Relaxed structures: RhCd2

The amount of Pd in strained RhCd2 was varied, by putting it in place of one Rh atom in cells of 24 and 12 atoms. In each cell the atoms and the lattice normal to the strained plane relaxed.

RhCd2 (P4/mmm), under -0.8% of biaxial strain in the (001) plane, relaxed in PBEsol (Quantum ESPRESSO):
{"group": "P4/mmm", "cell": {"a": 4.48, "c": 3.017}, "sites": [["Cd", "2f", 0, 0.5, 0], ["Rh", "1b", 0, 0, 0.5]]}

Pd substituting for Rh in RhCd2 (P4/mmm), under -0.8% of biaxial strain in the (001) plane, 12.5% Pd, relaxed in PBEsol (Quantum ESPRESSO):
{"group": "I4/mmm", "cell": {"a": 8.961, "c": 12.076}, "sites": [["Cd", "16n", 0, 0.2502, 0.3754], ["Cd", "16n", 0, 0.2507, 0.1263], ["Pd", "2a", 0, 0, 0], ["Rh", "2b", 0, 0, 0.5], ["Rh", "4c", 0, 0.5, 0], ["Rh", "4d", 0, 0.5, 0.25], ["Rh", "4e", 0, 0, 0.2505]]}

Pd substituting for Rh in RhCd2 (P4/mmm), under -0.8% of biaxial strain in the (001) plane, 25% Pd, relaxed in PBEsol (Quantum ESPRESSO):
{"group": "I4/mmm", "cell": {"a": 6.336, "c": 12.086}, "sites": [["Cd", "16m", 0.2494, 0.2494, 0.3741], ["Pd", "2a", 0, 0, 0], ["Rh", "2b", 0, 0, 0.5], ["Rh", "4e", 0, 0, 0.2497]]}
